Relaxed structures: K3V5O14

In K3V5O14, one O atom in 28 (site 1 of 4) was replaced by N, P or S. All runs used one cell of 44 atoms, in which the atoms and the lattice relaxed.

K3V5O14 (P31m), relaxed in r2SCAN+D3(BJ):
{"group": "P31m", "cell": {"a": 8.641, "c": 4.909}, "sites": [["K", "3c", 0, 0.3892, 0.993], ["O", "2b", "1/3", "2/3", 0.7978], ["O", "3c", 0, 0.1688, 0.4083], ["O", "3c", 0, 0.7519, 0.8029], ["O", "6d", 0.168, 0.7069, 0.3474], ["V", "2b", "1/3", "2/3", 0.4665], ["V", "3c", 0, 0.7713, 0.4791]]}

N substituting for O (site 1 of 4) in K3V5O14 (P31m), 1 in 28, spin-polarized, relaxed in r2SCAN:
{"group": "P3", "cell": {"a": 8.658, "c": 10.156}, "sites": [["K", "3d", 0.3897, 0.0036, 0.9994], ["K", "3d", 0.3903, 0.0034, 0.5021], ["N", "1b", "1/3", "2/3", 0.3923], ["O", "1b", "1/3", "2/3", 0.8957], ["O", "1c", "2/3", "1/3", 0.3955], ["O", "1c", "2/3", "1/3", 0.8954], ["O", "3d", 0.0004, 0.1685, 0.7053], ["O", "3d", 0.001, 0.7504, 0.3956], ["O", "3d", 0.1668, 0.7087, 0.1707], ["O", "3d", 0.1675, 0.706, 0.6775], ["O", "3d", 0.1686, 0.0009, 0.2054], ["O", "3d", 0.2475, 0.2469, 0.897], ["O", "3d", 0.4611, 0.2917, 0.6765], ["O", "3d", 0.4618, 0.2928, 0.176], ["V", "1b", "1/3", "2/3", 0.223], ["V", "1b", "1/3", "2/3", 0.7353], ["V", "1c", "2/3", "1/3", 0.2351], ["V", "1c", "2/3", "1/3", 0.7351], ["V", "3d", 0.0002, 0.7716, 0.7405], ["V", "3d", 0.2291, 0.2286, 0.2392]]}

N substituting for O (site 1 of 4) in K3V5O14 (P31m), 1 in 28, spin-polarized, relaxed in PBEsol:
{"group": "P3", "cell": {"a": 8.647, "c": 10.248}, "sites": [["K", "3d", 0.39, 0.0042, 0.002], ["K", "3d", 0.3929, 0.002, 0.5045], ["N", "1b", "1/3", "2/3", 0.3904], ["O", "1b", "1/3", "2/3", 0.8953], ["O", "1c", "2/3", "1/3", 0.3947], ["O", "1c", "2/3", "1/3", 0.8943], ["O", "3d", 0.0007, 0.1676, 0.7032], ["O", "3d", 0.0008, 0.7502, 0.3946], ["O", "3d", 0.1666, 0.7089, 0.1715], ["O", "3d", 0.1672, 0.7056, 0.6782], ["O", "3d", 0.1674, 0.0008, 0.2056], ["O", "3d", 0.2459, 0.2448, 0.8949], ["O", "3d", 0.4608, 0.2911, 0.6766], ["O", "3d", 0.4615, 0.2922, 0.1765], ["V", "1b", "1/3", "2/3", 0.2234], ["V", "1b", "1/3", "2/3", 0.736], ["V", "1c", "2/3", "1/3", 0.2354], ["V", "1c", "2/3", "1/3", 0.735], ["V", "3d", 0.2283, 0.2282, 0.7393], ["V", "3d", 0.2292, 0.2286, 0.2393]]}

N substituting for O (site 1 of 4) in K3V5O14 (P31m), 1 in 28, spin-polarized, relaxed in r2SCAN+D3(BJ):
{"group": "P3", "cell": {"a": 8.659, "c": 9.811}, "sites": [["K", "3d", 0.3879, 0.0031, 0.9953], ["K", "3d", 0.3885, 0.0034, 0.4976], ["N", "1b", "1/3", "2/3", 0.3971], ["O", "1b", "1/3", "2/3", 0.9002], ["O", "1c", "2/3", "1/3", 0.4001], ["O", "1c", "2/3", "1/3", 0.8997], ["O", "3d", 0.0002, 0.7516, 0.4012], ["O", "3d", 0.0004, 0.1686, 0.7045], ["O", "3d", 0.1651, 0.707, 0.1704], ["O", "3d", 0.1672, 0.7062, 0.6761], ["O", "3d", 0.1684, 0.0002, 0.2043], ["O", "3d", 0.247, 0.2463, 0.9023], ["O", "3d", 0.4607, 0.2919, 0.6749], ["O", "3d", 0.4611, 0.2913, 0.1745], ["V", "1b", "1/3", "2/3", 0.2223], ["V", "1b", "1/3", "2/3", 0.7342], ["V", "1c", "2/3", "1/3", 0.2342], ["V", "1c", "2/3", "1/3", 0.7339], ["V", "3d", 0.0001, 0.7717, 0.7403], ["V", "3d", 0.2288, 0.228, 0.2391]]}

P substituting for O (site 1 of 4) in K3V5O14 (P31m), 1 in 28, spin-polarized, relaxed in r2SCAN:
{"group": "P3", "cell": {"a": 8.66, "c": 10.578}, "sites": [["K", "3d", 0.3673, 0.0386, 0.5069], ["K", "3d", 0.3979, 0.0051, 0.9988], ["O", "1b", "1/3", "2/3", 0.8902], ["O", "1c", "2/3", "1/3", 0.389], ["O", "1c", "2/3", "1/3", 0.899], ["O", "3d", 0.0049, 0.7688, 0.3749], ["O", "3d", 0.0055, 0.7456, 0.9041], ["O", "3d", 0.1648, 0.7051, 0.1609], ["O", "3d", 0.1689, 0.0014, 0.1839], ["O", "3d", 0.1709, 0.0073, 0.7245], ["O", "3d", 0.1782, 0.7248, 0.6848], ["O", "3d", 0.4634, 0.2927, 0.1747], ["O", "3d", 0.4645, 0.3047, 0.6901], ["P", "1b", "1/3", "2/3", 0.4154], ["V", "1b", "1/3", "2/3", 0.2084], ["V", "1b", "1/3", "2/3", 0.7366], ["V", "1c", "2/3", "1/3", 0.2338], ["V", "1c", "2/3", "1/3", 0.7452], ["V", "3d", 0.0017, 0.7752, 0.2235], ["V", "3d", 0.0041, 0.7711, 0.7547]]}

P substituting for O (site 1 of 4) in K3V5O14 (P31m), 1 in 28, spin-polarized, relaxed in PBEsol:
{"group": "P3", "cell": {"a": 8.652, "c": 10.595}, "sites": [["K", "3d", 0.3672, 0.0385, 0.5068], ["K", "3d", 0.3987, 0.0046, 0.0007], ["O", "1b", "1/3", "2/3", 0.8885], ["O", "1c", "2/3", "1/3", 0.3887], ["O", "1c", "2/3", "1/3", 0.8982], ["O", "3d", 0.0039, 0.7683, 0.3759], ["O", "3d", 0.0057, 0.746, 0.9025], ["O", "3d", 0.1636, 0.7034, 0.1642], ["O", "3d", 0.1675, 0.0005, 0.1846], ["O", "3d", 0.1691, 0.0057, 0.7225], ["O", "3d", 0.1754, 0.7214, 0.6834], ["O", "3d", 0.4623, 0.2904, 0.1748], ["O", "3d", 0.4631, 0.3008, 0.689], ["P", "1b", "1/3", "2/3", 0.4179], ["V", "1b", "1/3", "2/3", 0.2118], ["V", "1b", "1/3", "2/3", 0.7348], ["V", "1c", "2/3", "1/3", 0.2336], ["V", "1c", "2/3", "1/3", 0.7443], ["V", "3d", 0.0012, 0.7749, 0.2244], ["V", "3d", 0.0041, 0.7713, 0.7529]]}

P substituting for O (site 1 of 4) in K3V5O14 (P31m), 1 in 28, spin-polarized, relaxed in r2SCAN+D3(BJ):
{"group": "P3", "cell": {"a": 8.647, "c": 10.3}, "sites": [["K", "3d", 0.3654, 0.0372, 0.5037], ["K", "3d", 0.3968, 0.0055, 0.9957], ["O", "1b", "1/3", "2/3", 0.8935], ["O", "1c", "2/3", "1/3", 0.3938], ["O", "1c", "2/3", "1/3", 0.9011], ["O", "3d", 0.0046, 0.7434, 0.9088], ["O", "3d", 0.0072, 0.7692, 0.3789], ["O", "3d", 0.1649, 0.706, 0.1581], ["O", "3d", 0.1696, 0.0023, 0.1834], ["O", "3d", 0.1715, 0.0081, 0.7259], ["O", "3d", 0.1804, 0.7282, 0.6835], ["O", "3d", 0.4635, 0.2937, 0.1745], ["O", "3d", 0.4649, 0.3075, 0.688], ["P", "1b", "1/3", "2/3", 0.4173], ["V", "1b", "1/3", "2/3", 0.2057], ["V", "1b", "1/3", "2/3", 0.7358], ["V", "1c", "2/3", "1/3", 0.2345], ["V", "1c", "2/3", "1/3", 0.7434], ["V", "3d", 0.0027, 0.7755, 0.2234], ["V", "3d", 0.0036, 0.7703, 0.7555]]}

S substituting for O (site 1 of 4) in K3V5O14 (P31m), 1 in 28, relaxed in r2SCAN:
{"group": "P3", "cell": {"a": 8.65, "c": 10.539}, "sites": [["K", "3d", 0.3697, 0.0284, 0.5073], ["K", "3d", 0.3991, 0.0013, 0.9989], ["O", "1b", "1/3", "2/3", 0.8913], ["O", "1c", "2/3", "1/3", 0.3888], ["O", "1c", "2/3", "1/3", 0.898], ["O", "3d", 0.0001, 0.7714, 0.3746], ["O", "3d", 0.0042, 0.7436, 0.904], ["O", "3d", 0.1693, 0.0021, 0.181], ["O", "3d", 0.1703, 0.0054, 0.7244], ["O", "3d", 0.1709, 0.7097, 0.1648], ["O", "3d", 0.1756, 0.7208, 0.6843], ["O", "3d", 0.4633, 0.3014, 0.6879], ["O", "3d", 0.4648, 0.2984, 0.1743], ["S", "1b", "1/3", "2/3", 0.4162], ["V", "1b", "1/3", "2/3", 0.2191], ["V", "1b", "1/3", "2/3", 0.7371], ["V", "1c", "2/3", "1/3", 0.2334], ["V", "1c", "2/3", "1/3", 0.7436], ["V", "3d", 0.0031, 0.7705, 0.7541], ["V", "3d", 0.2254, 0.2247, 0.223]]}

S substituting for O (site 1 of 4) in K3V5O14 (P31m), 1 in 28, relaxed in PBEsol:
{"group": "P3", "cell": {"a": 8.643, "c": 10.573}, "sites": [["K", "3d", 0.3697, 0.0281, 0.5077], ["K", "3d", 0.4006, 0.0008, 0.0012], ["O", "1b", "1/3", "2/3", 0.8909], ["O", "1c", "2/3", "1/3", 0.3877], ["O", "1c", "2/3", "1/3", 0.8971], ["O", "3d", 0.0038, 0.7447, 0.9024], ["O", "3d", 0.1677, 0.0007, 0.1813], ["O", "3d", 0.1685, 0.0038, 0.722], ["O", "3d", 0.1694, 0.7077, 0.1679], ["O", "3d", 0.1731, 0.7174, 0.6842], ["O", "3d", 0.2292, 0.2278, 0.3748], ["O", "3d", 0.4621, 0.2978, 0.687], ["O", "3d", 0.4637, 0.2958, 0.1737], ["S", "1b", "1/3", "2/3", 0.4186], ["V", "1b", "1/3", "2/3", 0.222], ["V", "1b", "1/3", "2/3", 0.7369], ["V", "1c", "2/3", "1/3", 0.2327], ["V", "1c", "2/3", "1/3", 0.7429], ["V", "3d", 0.0029, 0.7707, 0.7525], ["V", "3d", 0.2257, 0.2244, 0.2234]]}

S substituting for O (site 1 of 4) in K3V5O14 (P31m), 1 in 28, relaxed in r2SCAN+D3(BJ):
{"group": "P3", "cell": {"a": 8.634, "c": 10.295}, "sites": [["K", "3d", 0.3665, 0.0278, 0.5044], ["K", "3d", 0.3992, 0.0023, 0.9957], ["O", "1b", "1/3", "2/3", 0.8941], ["O", "1c", "2/3", "1/3", 0.3935], ["O", "1c", "2/3", "1/3", 0.8998], ["O", "3d", 0.0026, 0.7731, 0.3772], ["O", "3d", 0.0035, 0.7409, 0.9089], ["O", "3d", 0.1702, 0.0032, 0.1793], ["O", "3d", 0.1711, 0.0064, 0.7271], ["O", "3d", 0.1716, 0.7111, 0.1616], ["O", "3d", 0.1778, 0.7244, 0.6834], ["O", "3d", 0.4636, 0.3042, 0.6863], ["O", "3d", 0.4654, 0.3003, 0.1744], ["S", "1b", "1/3", "2/3", 0.4177], ["V", "1b", "1/3", "2/3", 0.2166], ["V", "1b", "1/3", "2/3", 0.7365], ["V", "1c", "2/3", "1/3", 0.2345], ["V", "1c", "2/3", "1/3", 0.7421], ["V", "3d", 0.0005, 0.7751, 0.222], ["V", "3d", 0.0028, 0.7697, 0.7558]]}
